Computed properties of PSeO (I4/mmm)

This crystal was derived from BiSeO (I4/mmm) by replacing Bi by P.

Method
Our DFT code relaxed the cell in r2SCAN, with our DFT code's soft PAW datasets, plane waves to 500 eV, Gaussian smearing of 0.1 eV. That geometry also served for the hybrid HSE06 (VASP). A copy was also relaxed with PBEsol (our DFT code) and the machine-learned potential MACE-MPA-0.

Computing times, on virtual CPUs of a shared AMD EPYC server
Method | k-points | One run
r2SCAN (our DFT code) | 12×12×12 | 66 s on 1 CPU
r2SCAN (VASP) | 12×12×12 | not given
PBEsol (our DFT code) | 12×12×12 | 32 s on 1 CPU
mBEEF (VASP) | 12×12×12 | not given
HSE06 (VASP) | 12×12×12 | not given
MACE-MPA-0 | n/a | under 1 s on 1 CPU
One run is the wall time to compute the 6-atom cell from scratch, at fixed geometry with those k-points, plus any analysis of its bands, orbitals and charges, which differs between methods. HSE06 (VASP) takes its exact exchange from every second k-point along each axis.

A machine-learned potential finds that this structure, once disturbed, distorts and gains at least 562 meV per atom. The formation energy's elemental references include orthorhombic P. HSE06 tends to make a metal's bands too wide and its moments too large, so a GGA is often nearer to measurement. The density of states is a broadened average over interpolated bands, and can be 20% or more from the value at the Fermi level itself.

Structure
The crystal is tetragonal (I4/mmm). Its primitive cell in fractional coordinates:
a, b, c = 3.527, 3.527, 7.684 Å; α, β, γ = 103.27°, 76.73°, 90°
O 0.75 0.75 0.5
O 0.25 0.25 0.5
Se 0.42 0.58 0.1601
Se 0.58 0.42 0.8399
P 0.1768 0.8232 0.6464
P 0.8232 0.1768 0.3536

Properties
Method | Formation energy (eV/atom) | Volume per atom (Å³) | Density of states at E_F (states/eV per atom) | Highest phonon at Γ (cm⁻¹)
r2SCAN | −0.033 | 15.07 | 0.14 | n/a
HSE06 | n/a | n/a | 0.07 | n/a
PBEsol | −0.224 | 14.59 | 0.16 | 440
MACE-MPA-0 | −0.113 | 15.94 | n/a | 411

It has no band gap in r2SCAN, and the states at the Fermi level are mainly Se p. It has none in HSE06 either.

Stability
At 0 K, PBEsol finds it unstable, with imaginary vibration at the zone centre (down to 393i cm⁻¹).